MgBa2TeO6 (Fm-3m)

MgBa2TeO6 was derived from MgPb2TeO6 (Fm-3m) by replacing Pb by Ba.

How was it computed?
VASP relaxed the cell in PBE, with PBE PAW potentials (O, Mg, Te, Ba_sv_GW), a 520 eV cutoff, Gaussian smearing of 0.1 eV. That geometry also served for the hybrid HSE06 (our DFT code). A copy was also relaxed with the machine-learned potential SevenNet-l3i5.

Computing times, on virtual CPUs of a shared Intel Xeon (Granite Rapids) server
Method | k-points | One run
PBE (VASP) | 7×7×7 | not given
r2SCAN (our DFT code) | 7×7×7 | 26 s on 1 CPU
HSE06 (our DFT code) | 4×4×4 | 2.8 min on 1 CPU
SevenNet-l3i5 | n/a | 1.4 s on 1 CPU
One run is the wall time to compute the 10-atom cell from scratch, at fixed geometry with those k-points, plus any analysis of its bands, orbitals and charges, which differs between methods.

Spin-orbit coupling is left out of the properties listed below, though the crystal holds Te.

Where are the atoms?
The crystal is cubic (Fm-3m). Its primitive cell in extended XYZ format, in Å:
10
Lattice="0 4.1049 4.1049 4.1049 0 4.1049 4.1049 4.1049 0" pbc="T T T"
O 4.105 2.142 4.105
O 6.068 4.105 4.105
O 2.142 4.105 4.105
O 4.105 4.105 6.068
O 4.105 4.105 2.142
O 4.105 6.068 4.105
Mg 0 0 0
Te 4.105 4.105 4.105
Ba 6.157 6.157 6.157
Ba 2.052 2.052 2.052

Mg has 6 O at 2.14 Å; Te has 6 O at 1.96 Å.

What does the calculation predict?
Property | Method and value
Band gap (eV) | PBE gives 1.82, HSE06 gives 3.53
Formation energy (eV/atom) | PBE gives −2.296, SevenNet-l3i5 gives −2.272
Volume per atom (Å³) | PBE gives 13.83, SevenNet-l3i5 gives 13.97
Bulk modulus (GPa) | SevenNet-l3i5 gives 106
Harmonic-mean electron mass (m_e) | PBE gives 0.328
Shear modulus (GPa) | SevenNet-l3i5 gives 72

In PBE the gap is direct; the valence edge is mainly O p; the conduction edge is mainly Te s and O p.

What is known of its stability?
At 0 K, r2SCAN in our DFT code finds no imaginary vibration at the zone centre.